Relaxed structures: Rh2Au3Zn4

Films of Rh2Au3Zn4 were cut with (0001), (10-10) or (11-20) faces. Each has the bulk's composition, and bare surfaces. Indices refer to the conventional cell of the ordered crystal (P-3m1). The in-plane lattice was held at the bulk's, and all atoms relaxed.

Rh2Au3Zn4 (P-3m1), relaxed in PBEsol:
{"group": "P-3m1", "cell": {"a": 4.283, "c": 8.205}, "sites": [["Au", "1a", 0, 0, 0], ["Au", "2d", "1/3", "2/3", 0.5773], ["Rh", "2d", "1/3", "2/3", 0.2073], ["Zn", "2c", 0, 0, 0.325], ["Zn", "2d", "1/3", "2/3", 0.8909]]}

The (0001) surface of Rh2Au3Zn4 (P-3m1), 8.2 Å film, relaxed in r2SCAN:
9
Lattice="4.2957 0 0 -2.1478 3.7202 0 0 0 19.9364" pbc="T T F"
Au 0 2.48 6.664
Zn 0 0 7.176
Rh 2.148 1.24 8.157
Zn 0 2.48 9.187
Au 0 0 9.968
Zn 2.148 1.24 10.749
Rh 0 2.48 11.78
Zn 0 0 12.76
Au 2.148 1.24 13.273

The (0001) surface of Rh2Au3Zn4 (P-3m1), 8.2 Å film, relaxed in PBEsol:
9
Lattice="4.2828 0 0 -2.1414 3.709 0 0 0 19.9364" pbc="T T F"
Au 0 2.473 6.691
Zn 0 0 7.191
Rh 2.141 1.236 8.164
Zn 0 2.473 9.195
Au 0 0 9.968
Zn 2.141 1.236 10.741
Rh 0 2.473 11.772
Zn 0 0 12.745
Au 2.141 1.236 13.245

The (10-10) surface of Rh2Au3Zn4 (P-3m1), 11.1 Å film, relaxed in r2SCAN:
27
Lattice="4.2957 0 0 0 8.3077 0 0 0 22.8908" pbc="T T F"
Zn 0 7.397 6.457
Rh 0 1.717 6.72
Au 0 4.551 6.691
Au 2.148 0.092 7.538
Zn 2.148 2.841 7.454
Zn 2.148 5.752 7.614
Rh 0 6.59 8.867
Zn 0 0.828 9.005
Au 0 3.365 9.165
Au 2.148 4.818 10.118
Zn 2.148 7.445 10.116
Rh 2.148 1.726 10.296
Zn 0 5.644 11.294
Au 0 0 11.445
Zn 0 2.664 11.597
Rh 2.148 6.582 12.595
Zn 2.148 0.862 12.775
Au 2.148 3.489 12.773
Au 0 4.943 13.726
Zn 0 7.48 13.886
Rh 0 1.717 14.023
Zn 2.148 2.555 15.277
Zn 2.148 5.466 15.436
Au 2.148 8.216 15.352
Au 0 3.757 16.199
Rh 0 6.59 16.171
Zn 0 0.91 16.433

The (10-10) surface of Rh2Au3Zn4 (P-3m1), 11.1 Å film, relaxed in PBEsol:
27
Lattice="4.2828 0 0 0 8.2055 0 0 0 22.8908" pbc="T T F"
Zn 0 7.283 6.476
Rh 0 1.687 6.738
Au 0 4.488 6.68
Zn 2.141 2.807 7.512
Au 2.141 0.083 7.577
Zn 2.141 5.648 7.628
Rh 0 6.481 8.888
Zn 0 0.816 9.021
Au 0 3.35 9.151
Au 2.141 4.744 10.136
Zn 2.141 7.347 10.125
Rh 2.141 1.719 10.288
Zn 0 5.55 11.313
Au 0 0 11.445
Zn 0 2.655 11.578
Rh 2.141 6.486 12.602
Zn 2.141 0.859 12.766
Au 2.141 3.462 12.755
Au 0 4.856 13.74
Zn 0 7.389 13.869
Rh 0 1.725 14.003
Zn 2.141 2.558 15.263
Au 2.141 8.122 15.314
Zn 2.141 5.399 15.379
Au 0 3.717 16.21
Rh 0 6.518 16.153
Zn 0 0.922 16.415

The (11-20) surface of Rh2Au3Zn4 (P-3m1), 8.6 Å film, relaxed in r2SCAN:
36
Lattice="8.3077 0 0 0 7.4403 0 0 0 19.4243" pbc="T T F"
Zn 0.858 1.192 6.348
Zn 7.45 6.249 6.348
Au 3.537 1.256 6.547
Zn 5.628 3.633 6.452
Au 0 3.72 6.46
Zn 2.68 3.808 6.452
Au 4.771 6.184 6.547
Rh 6.585 1.225 6.639
Rh 1.722 6.215 6.639
Au 0 0 8.648
Rh 1.714 2.439 8.571
Zn 7.42 2.496 8.649
Zn 0.888 4.945 8.649
Rh 6.594 5.001 8.571
Zn 5.652 0.046 8.67
Au 4.82 2.519 8.682
Au 3.488 4.921 8.682
Zn 2.655 7.395 8.67
Au 3.488 1.201 10.742
Au 4.82 6.24 10.742
Zn 0.888 1.225 10.776
Au 0 3.72 10.776
Zn 2.655 3.675 10.754
Zn 5.652 3.766 10.754
Zn 7.42 6.216 10.776
Rh 6.594 1.281 10.853
Rh 1.714 6.159 10.853
Rh 1.722 2.495 12.786
Rh 6.585 4.945 12.786
Au 4.771 2.464 12.877
Au 3.537 4.976 12.877
Au 0 0 12.964
Zn 2.68 0.088 12.972
Zn 5.628 7.353 12.972
Zn 7.45 2.528 13.076
Zn 0.858 4.912 13.076

The (11-20) surface of Rh2Au3Zn4 (P-3m1), 8.6 Å film, relaxed in PBEsol:
36
Lattice="8.2055 0 0 0 7.418 0 0 0 19.4243" pbc="T T F"
Zn 0.845 1.191 6.354
Zn 7.361 6.227 6.354
Au 3.494 1.239 6.545
Zn 5.539 3.627 6.453
Au 0 3.709 6.496
Zn 2.666 3.791 6.453
Au 4.712 6.179 6.545
Rh 6.479 1.217 6.658
Rh 1.726 6.201 6.658
Au 0 0 8.641
Rh 1.71 2.433 8.572
Rh 6.496 4.985 8.572
Zn 5.555 0.034 8.687
Au 4.738 2.502 8.668
Zn 7.323 2.487 8.665
Zn 0.882 4.931 8.665
Au 3.467 4.916 8.668
Zn 2.651 7.384 8.687
Zn 2.651 3.675 10.737
Zn 5.555 3.743 10.737
Zn 0.882 1.222 10.76
Au 3.467 1.207 10.756
Au 0 3.709 10.783
Au 4.738 6.211 10.756
Zn 7.323 6.196 10.76
Rh 6.496 1.276 10.852
Rh 1.71 6.143 10.852
Rh 1.726 2.492 12.767
Rh 6.479 4.926 12.767
Au 0 0 12.928
Au 4.712 2.47 12.879
Au 3.494 4.948 12.879
Zn 2.666 0.082 12.971
Zn 5.539 7.336 12.971
Zn 7.361 2.518 13.07
Zn 0.845 4.9 13.07
